Relaxed structures: Hf3TiS2Se6

In Hf3TiS2Se6, every Hf atom was replaced by Zr or Sn. Each began in the structure of Hf3TiS2Se6, and the atoms and the lattice relaxed within its symmetry.

Hf3TiS2Se6 (C2/m), relaxed in r2SCAN+D3(BJ) (VASP):
{"group": "C2/m", "cell": {"a": 13.782, "b": 3.667, "c": 12.698, "beta": 117.56}, "sites": [["Hf", "2a", 0, 0, 0], ["Hf", "4i", 0.0012, 0.5, 0.7503], ["S", "4i", 0.1153, 0.5, 0.974], ["Se", "4i", 0.1233, 0.5, 0.4831], ["Se", "4i", 0.127, 0, 0.7261], ["Se", "4i", 0.1301, 0, 0.2325], ["Ti", "2c", 0, 0, 0.5]]}

Hf3TiS2Se6 (C2/m), relaxed in rev-vdW-DF2 (VASP):
{"group": "C2/m", "cell": {"a": 13.718, "b": 3.655, "c": 12.665, "beta": 117.67}, "sites": [["Hf", "2a", 0, 0, 0], ["Hf", "4i", 0.0021, 0.5, 0.7505], ["S", "4i", 0.118, 0.5, 0.9757], ["Se", "4i", 0.1258, 0.5, 0.4842], ["Se", "4i", 0.1305, 0, 0.7274], ["Se", "4i", 0.1326, 0, 0.2342], ["Ti", "2c", 0, 0, 0.5]]}

Zr3TiS2Se6 (C2/m), relaxed in rev-vdW-DF2 (VASP):
{"group": "C2/m", "cell": {"a": 13.702, "b": 3.68, "c": 12.757, "beta": 117.97}, "sites": [["S", "4i", 0.1199, 0.5, 0.9768], ["Se", "4i", 0.126, 0.5, 0.4856], ["Se", "4i", 0.1323, 0, 0.7261], ["Se", "4i", 0.1336, 0, 0.2356], ["Ti", "2c", 0, 0, 0.5], ["Zr", "2a", 0, 0, 0], ["Zr", "4i", 0.0031, 0.5, 0.7505]]}
